Relaxed structures: In3NP2

One point defect at a time was put into In3NP2: N vacancy (site 2 of 2); In vacancy (site 4 of 6). The perfect cell has 36 atoms. Its lattice was held, and the atoms relaxed.

In3NP2 (P3m1), relaxed in r2SCAN (VASP):
{"group": "P3m1", "cell": {"a": 3.965, "c": 19.517}, "sites": [["In", "1a", 0, 0, 0.5144], ["In", "1a", 0, 0, 0.9731], ["In", "1b", "1/3", "2/3", 0.3341], ["In", "1b", "1/3", "2/3", 0.8341], ["In", "1c", "2/3", "1/3", 0.1537], ["In", "1c", "2/3", "1/3", 0.6947], ["N", "1b", "1/3", "2/3", 0.9447], ["N", "1c", "2/3", "1/3", 0.806], ["P", "1a", 0, 0, 0.1038], ["P", "1a", 0, 0, 0.6439], ["P", "1b", "1/3", "2/3", 0.4638], ["P", "1c", "2/3", "1/3", 0.2837]]}

In3NP2 (P3m1), relaxed in PBEsol (GPAW):
{"group": "P3m1", "cell": {"a": 3.94, "c": 19.451}, "sites": [["In", "1a", 0, 0, 0.0273], ["In", "1a", 0, 0, 0.4852], ["In", "1b", "1/3", "2/3", 0.166], ["In", "1b", "1/3", "2/3", 0.6658], ["In", "1c", "2/3", "1/3", 0.3047], ["In", "1c", "2/3", "1/3", 0.8463], ["N", "1b", "1/3", "2/3", 0.0554], ["N", "1c", "2/3", "1/3", 0.1936], ["P", "1a", 0, 0, 0.3561], ["P", "1a", 0, 0, 0.8967], ["P", "1b", "1/3", "2/3", 0.5363], ["P", "1c", "2/3", "1/3", 0.7166]]}

A neutral N vacancy (site 2 of 2) in In3NP2 (P3m1), 36-atom cell, spin-polarized, relaxed in r2SCAN (VASP):
{"group": "P31m", "cell": {"a": 6.867, "c": 19.517}, "sites": [["In", "1a", 0, 0, 0.3339], ["In", "1a", 0, 0, 0.8493], ["In", "2b", "1/3", "2/3", 0.334], ["In", "2b", "1/3", "2/3", 0.8307], ["In", "3c", 0, 0.3334, 0.5149], ["In", "3c", 0, 0.3787, 0.9718], ["In", "3c", 0, 0.6644, 0.153], ["In", "3c", 0, 0.6713, 0.6958], ["N", "2b", "1/3", "2/3", 0.9428], ["N", "3c", 0, 0.6635, 0.8072], ["P", "1a", 0, 0, 0.4638], ["P", "2b", "1/3", "2/3", 0.4638], ["P", "3c", 0, 0.3309, 0.1017], ["P", "3c", 0, 0.3362, 0.6446], ["P", "3c", 0, 0.6666, 0.283]]}

A neutral N vacancy (site 2 of 2) in In3NP2 (P3m1), 36-atom cell, spin-polarized, relaxed in PBEsol (GPAW):
{"group": "P31m", "cell": {"a": 6.824, "c": 19.451}, "sites": [["In", "1a", 0, 0, 0.3339], ["In", "1a", 0, 0, 0.8488], ["In", "2b", "1/3", "2/3", 0.334], ["In", "2b", "1/3", "2/3", 0.831], ["In", "3c", 0, 0.3334, 0.5152], ["In", "3c", 0, 0.3762, 0.9713], ["In", "3c", 0, 0.6641, 0.1527], ["In", "3c", 0, 0.6718, 0.6967], ["N", "2b", "1/3", "2/3", 0.943], ["N", "3c", 0, 0.665, 0.8077], ["P", "1a", 0, 0, 0.4636], ["P", "2b", "1/3", "2/3", 0.4635], ["P", "3c", 0, 0.3305, 0.1013], ["P", "3c", 0, 0.3368, 0.6445], ["P", "3c", 0, 0.6666, 0.2826]]}

A neutral In vacancy (site 4 of 6) in In3NP2 (P3m1), 36-atom cell, relaxed in r2SCAN (VASP):
{"group": "P31m", "cell": {"a": 6.867, "c": 19.517}, "sites": [["In", "1a", 0, 0, 0.9726], ["In", "2b", "1/3", "2/3", 0.509], ["In", "2b", "1/3", "2/3", 0.9724], ["In", "3c", 0, 0.3178, 0.6928], ["In", "3c", 0, 0.3345, 0.156], ["In", "3c", 0, 0.6659, 0.8328], ["In", "3c", 0, 0.6688, 0.3405], ["N", "3c", 0, 0.3332, 0.8044], ["N", "3c", 0, 0.6667, 0.9439], ["P", "1a", 0, 0, 0.1049], ["P", "1a", 0, 0, 0.6283], ["P", "2b", "1/3", "2/3", 0.104], ["P", "2b", "1/3", "2/3", 0.6415], ["P", "3c", 0, 0.3348, 0.2859], ["P", "3c", 0, 0.7176, 0.469]]}

A neutral In vacancy (site 4 of 6) in In3NP2 (P3m1), 36-atom cell, relaxed in PBEsol (GPAW):
{"group": "P31m", "cell": {"a": 6.824, "c": 19.451}, "sites": [["In", "1a", 0, 0, 0.9722], ["In", "2b", "1/3", "2/3", 0.5078], ["In", "2b", "1/3", "2/3", 0.9719], ["In", "3c", 0, 0.316, 0.6919], ["In", "3c", 0, 0.3348, 0.157], ["In", "3c", 0, 0.6658, 0.8319], ["In", "3c", 0, 0.6703, 0.3427], ["N", "3c", 0, 0.3325, 0.8036], ["N", "3c", 0, 0.6665, 0.9434], ["P", "1a", 0, 0, 0.105], ["P", "1a", 0, 0, 0.6242], ["P", "2b", "1/3", "2/3", 0.1038], ["P", "2b", "1/3", "2/3", 0.6405], ["P", "3c", 0, 0.3361, 0.2869], ["P", "3c", 0, 0.73, 0.4712]]}
